Ti2BiAlO6 (R3)

Ti2BiAlO6 was derived from Sc2BiAlO6 (R3; itself made from ScBiO3 by substitution) by replacing Sc by Ti.

How was it computed?
Quantum ESPRESSO relaxed the cell in PBEsol, with PseudoDojo 0.4.1 norm-conserving PBEsol pseudopotentials, cutoffs of 80 Ry for the orbitals and 320 Ry for the density, and Gaussian smearing of 0.1 eV. That geometry also served for optB86b-vdW+U (VASP; U = 4.2 eV on Ti d). A copy was also relaxed with the machine-learned potential SevenNet-0.

Computing times, on virtual CPUs of a shared server
Method | k-points | One run
PBEsol (Quantum ESPRESSO) | 7×7×7 | 3.2 min on 16 CPUs
optB86b-vdW+U (VASP) | 7×7×7 | not given
r2SCAN (VASP) | 7×7×7 | not given
SevenNet-0 | n/a | under 1 s on 1 CPU
One run is the wall time to compute the 10-atom cell from scratch, at fixed geometry with those k-points, plus any analysis of its bands, orbitals and charges, which differs between methods.

A machine-learned potential finds that this structure, once disturbed, distorts and gains at least 7 meV per atom. PBEsol often misses the gap of magnetic compounds like this one. The spins were started parallel, and another order may lie lower.

Where are the atoms?
data_Ti2BiAlO6
_symmetry_space_group_name_H-M 'R3'
_symmetry_Int_Tables_number 146
_cell_length_a 5.275
_cell_length_b 5.275
_cell_length_c 13.651
_cell_angle_alpha 90
_cell_angle_beta 90
_cell_angle_gamma 120
loop_
_atom_site_label
_atom_site_fract_x
_atom_site_fract_y
_atom_site_fract_z
O1 0.3115 0.0844 0.1157
O2 0.3292 0.3115 0.2964
Al1 0 0 0.0216
Ti1 0 0 0.2257
Ti2 0 0 0.6977
Bi1 0 0 0.4755

What is known of its stability?
At 0 K, SevenNet-0 finds no imaginary vibration in a supercell of 80 atoms.

What does the calculation predict?
Method | Formation energy (eV/atom) | Spin moment per atom (μB) | Volume per atom (Å³) | Bulk modulus (GPa)
PBEsol | −2.452 | 0.15 | 10.96 | n/a
optB86b-vdW+U | n/a | 0.13 | n/a | n/a
SevenNet-0 | −2.422 | n/a | 11.34 | 148

It has no band gap in PBEsol, and the states at the Fermi level are mainly Ti d.